Magnetic moments of Sr2SmFeO5 (Cmc21)

The starting structure is that of Ba2NdAlO5 (P21), with Nd replaced by Sm, Al replaced by Fe, and Ba replaced by Sr.

VASP relaxed the atoms and the lattice in PBE+U, with PBE PAW potentials (O, Fe_pv, Sr_sv, Sm_3), a 520 eV cutoff, Gaussian smearing of 0.05 eV, U = 5.3 eV on Fe d and 4×4×4 k-points along the computed cell's own vectors. r2SCAN was run once at that geometry, with no U, from the same starting spins. The spins are collinear and spin–orbit coupling is left out, so no moment has an orbital part. An atom's moment is the part within a sphere round it, so the atoms' moments needn't add up to the cell's. In a test, such moments on V to Ni lay typically 0.2 to 0.4 μB from measured ordered moments. In a test, a search of spin orders like the one below ended with antiparallel spins for three in four known antiferromagnets, and with parallel ones for seven in eight ferromagnets.

Computing times, on virtual CPUs of a shared server
Method | k-points | Work | Runs | Total CPU time
PBE+U (VASP) | 4×4×4 | 1 cell of 18 atoms, relaxed | 3 | 82 min
r2SCAN (VASP) | 4×4×4 | 1 cell of 18 atoms, fixed geometry | 1 | 71 min
A total includes any relaxation, mostly from another method's geometry, and further runs for band edges, spin states, other properties or references, whose cells and meshes can differ.

The 4f electrons of Sm are frozen in the core, as in Sm³⁺, so no computed moment includes theirs. By Hund's rules the free ion has 0.71 μB, from spin and orbit together, and a crystal's field can lower that. The PBE+U formation energy is against the pure elements, each relaxed by the same method but with no U on Fe. It includes the fitted corrections of Wang et al. (2021) that the Materials Project uses: −0.687 eV for each O and −2.256 eV for each Fe. In a test on known compounds, such values lay typically 0.05 eV per atom from measured enthalpies, and over 0.18 in one case of ten. It doesn't show whether the crystal is stable against other compounds.

Property | Method and value
Net spin moment of the 18-atom cell, without the 4f electrons of Sm | PBE+U gives 10.00 μB, r2SCAN gives 10.00 μB
Formation energy | PBE+U gives −2.941 eV/atom
Volume | PBE+U gives 16.65 Å³ per atom

In PBE+U the state given has parallel spins, and a gap at the computed k-points. Its spins started with sizes of 5 μB on Fe. The crystal was first relaxed from a start with parallel spins, and one other pattern of signs was then tried at that geometry. The first state is the one given. The other had antiparallel spins that cancel, and lay within 1 meV per atom of Fe of it, above or below. So small a difference leaves the true order open. The relaxation kept the symmetry of the atoms and their starting spins. Any distortions of under 0.02 Å were then averaged out. The crystal started in the space group P21 and ended in Cmc21.

The crystal is orthorhombic, Cmc21 (No. 36), with a = 7.779 Å, b = 13.104 Å, c = 5.879 Å. These and the sites are of the conventional cell, and the computed one has 18 atoms.

Element | Site | Position | Spin moment in PBE+U, without the 4f electrons of Sm (μB) | Spin moment in r2SCAN, without the 4f electrons of Sm (μB)
O | 4a | 0, 0.4918, 0.0174 | 0.01 | 0.02
O | 8b | 0.2047, 0.1003, 0.3000 | 0.13 | 0.18
O | 4a | 0, 0.2992, 0.3712 | 0.14 | 0.18
O | 4a | 0, 0.1912, 0.8944 | 0.14 | 0.18
Fe | 4a | 0, 0.1716, 0.2201 | 4.20 | 3.99
Sr | 8b | 0.2411, 0.4132, 0.2513 | 0.01 | 0.01
Sm | 4a | 0, 0.6386, 0.2465 | 0.03 | 0.03